Tetragonal Er4V4In7 from first principles

The starting structure is that of Tm4Mn4Sn7 (I4/mmm), with Tm replaced by Er, Mn replaced by V, and Sn replaced by In.

Method
VASP relaxed the atoms and the lattice in PBE, with PBE PAW potentials (V_pv, In_d, Er_3), a 520 eV cutoff, Gaussian smearing of 0.1 eV and 5×5×5 k-points along the computed cell's own vectors. The spins are collinear and spin–orbit coupling is left out, so no moment has an orbital part. An atom's moment is the part within a sphere round it, so the atoms' moments needn't add up to the cell's. In a test, such moments on V to Ni lay typically 0.2 to 0.4 μB from measured ordered moments. In a test, a search of spin orders like the one below ended with antiparallel spins for three in four known antiferromagnets, and with parallel ones for seven in eight ferromagnets.

Computing times, on virtual CPUs of a shared Intel Xeon server
Method | k-points | Work | Runs | Total CPU time
PBE (VASP) | 5×5×5 | 1 cell of 30 atoms, relaxed | 8 | 24 h
A total includes any relaxation, mostly from another method's geometry, and further runs for band edges, spin states, other properties or references, whose cells and meshes can differ.

The 4f electrons of Er are frozen in the core, as in Er³⁺, so no computed moment includes theirs. By Hund's rules the free ion has 9 μB, from spin and orbit together, and a crystal's field can lower that. The PBE formation energy is against the pure elements, each relaxed by the same method, and has no fitted corrections. In a test on known compounds, such values lay typically 0.05 eV per atom from measured enthalpies, and over 0.18 in one case of ten. It doesn't show whether the crystal is stable against other compounds.

Results
Net spin moment of the 30-atom cell, without the 4f electrons of Er: PBE gives 0.00 μB
Formation energy: PBE gives −0.083 eV/atom
Volume: PBE gives 23.02 Å³ per atom

In PBE the state given has antiparallel spins that cancel, and no gap or one of under 0.1 eV. Its spins started with sizes of 2.5 μB on V. The crystal was first relaxed from a start with parallel spins, and two other patterns of signs were then tried at that geometry. The lower lay 36 meV per atom of V below the first state, so it was relaxed in its turn and is the one given. The first had parallel spins, with a net moment of 14.99 μB for this cell. An order that wasn't tried may lie lower. The relaxation kept the symmetry of the atoms and their starting spins. Any distortions of under 0.02 Å were then averaged out.

Structure
The crystal is tetragonal (I4/mmm). Its 30-atom cell in extended XYZ format, in Å:
30
Lattice="0 0 -5.9222 7.6352 -7.6352 -2.9611 -7.6352 -7.6352 2.9611" pbc="T T T"
V 2.344 -5.291 -4.442
V -2.344 -5.291 -4.442
V -2.344 -9.979 -1.481
V 2.344 -5.291 -1.481
V -2.344 -5.291 -1.481
V 2.344 -9.979 -4.442
V 2.344 -9.979 -1.481
V -2.344 -9.979 -4.442
In 4.585 -4.585 -5.922
In 0 -10.776 0
In 0 0 -1.455
In -3.141 -7.635 -2.961
In 3.05 -3.05 -2.961
In -3.05 -3.05 -2.961
In 1.52 -7.635 -5.922
In 0 -6.115 -2.961
In 3.141 -7.635 -2.961
In 0 0 -4.467
In 0 -9.155 -2.961
In 0 -4.494 0
In -1.52 -7.635 0
In -4.585 -4.585 0
Er 0 -2.981 -2.961
Er 2.239 -2.239 -5.922
Er 5.397 -5.397 -2.961
Er 0 -12.289 -2.961
Er -4.654 -7.635 0
Er -5.397 -5.397 -2.961
Er -2.239 -2.239 0
Er 4.654 -7.635 -5.922

Spin moments in μB, without the 4f electrons of Er, in the same order of atoms:
PBE: 2.04 −2.04 −2.04 −2.04 2.04 −2.04 2.04 2.04 0.00 0.00 0.00 0.00 0.00 0.00 0.00 0.00 0.00 0.00 0.00 0.00 0.00 0.00 0.00 0.00 0.00 0.00 0.00 0.00 0.00 0.00